Relaxed structures: K2PtBr6

Shear strain was applied to K2PtBr6 between [110] and [001]. The strain is the decrease of the right angle between them, in hundredths of a radian. Only the atoms relaxed in the strained cells.

K2PtBr6 (Fm-3m), +1.2% shear strain between [110] and [001], relaxed in r2SCAN (VASP):
{"group": "C2/m", "cell": {"a": 12.631, "b": 7.334, "c": 7.334, "beta": 124.81}, "sites": [["Br", "4i", 0.2395, 0, 0.2382], ["Br", "8j", 0.0007, 0.2395, 0.7612], ["K", "4i", 0.2499, 0.5, 0.2505], ["Pt", "2a", 0, 0, 0]]}

K2PtBr6 (Fm-3m), +1.2% shear strain between [110] and [001], relaxed in PBE (VASP):
{"group": "C2/m", "cell": {"a": 12.871, "b": 7.473, "c": 7.474, "beta": 124.81}, "sites": [["Br", "4i", 0.2366, 0, 0.2352], ["Br", "8j", 0.0007, 0.2366, 0.7641], ["K", "4i", 0.2498, 0.5, 0.2498], ["Pt", "2a", 0, 0, 0]]}

K2PtBr6 (Fm-3m), +2.4% shear strain between [110] and [001], relaxed in r2SCAN (VASP):
{"group": "C2/m", "cell": {"a": 12.559, "b": 7.334, "c": 7.334, "beta": 124.35}, "sites": [["Br", "4i", 0.2395, 0, 0.2372], ["Br", "8j", 0.0015, 0.2395, 0.762], ["K", "4i", 0.2497, 0.5, 0.2507], ["Pt", "2a", 0, 0, 0]]}

K2PtBr6 (Fm-3m), +2.4% shear strain between [110] and [001], relaxed in PBE (VASP):
{"group": "C2/m", "cell": {"a": 12.798, "b": 7.473, "c": 7.474, "beta": 124.35}, "sites": [["Br", "4i", 0.2366, 0, 0.2338], ["Br", "8j", 0.0015, 0.2366, 0.7649], ["K", "4i", 0.2497, 0.5, 0.2501], ["Pt", "2a", 0, 0, 0]]}

K2PtBr6 (Fm-3m), +3.6% shear strain between [110] and [001], relaxed in r2SCAN (VASP):
{"group": "C2/m", "cell": {"a": 12.487, "b": 7.334, "c": 7.335, "beta": 123.88}, "sites": [["Br", "4i", 0.2395, 0, 0.2362], ["Br", "8j", 0.0023, 0.2395, 0.7628], ["K", "4i", 0.2495, 0.5, 0.251], ["Pt", "2a", 0, 0, 0]]}

K2PtBr6 (Fm-3m), +3.6% shear strain between [110] and [001], relaxed in PBE (VASP):
{"group": "C2/m", "cell": {"a": 12.725, "b": 7.473, "c": 7.475, "beta": 123.88}, "sites": [["Br", "4i", 0.2366, 0, 0.2324], ["Br", "8j", 0.0022, 0.2366, 0.7656], ["K", "4i", 0.2493, 0.5, 0.2497], ["Pt", "2a", 0, 0, 0]]}
